Relaxed structures: HfZrS3O

In HfZrS3O, every Hf atom was replaced by Ti or Ge. Each began in the structure of HfZrS3O, and the atoms and the lattice relaxed within its symmetry.

TiZrS3O (Amm2), held on the lattice of HfZrS3O, relaxed in PBE (VASP):
{"group": "Amm2", "cell": {"a": 3.558, "b": 8.698, "c": 7.663}, "sites": [["O", "2b", 0.5, 0, 0.8152], ["S", "2b", 0.5, 0, 0.1791], ["S", "4d", 0, 0.2064, 0.5037], ["Ti", "2a", 0, 0, 0.9599], ["Zr", "2b", 0.5, 0, 0.5383]]}
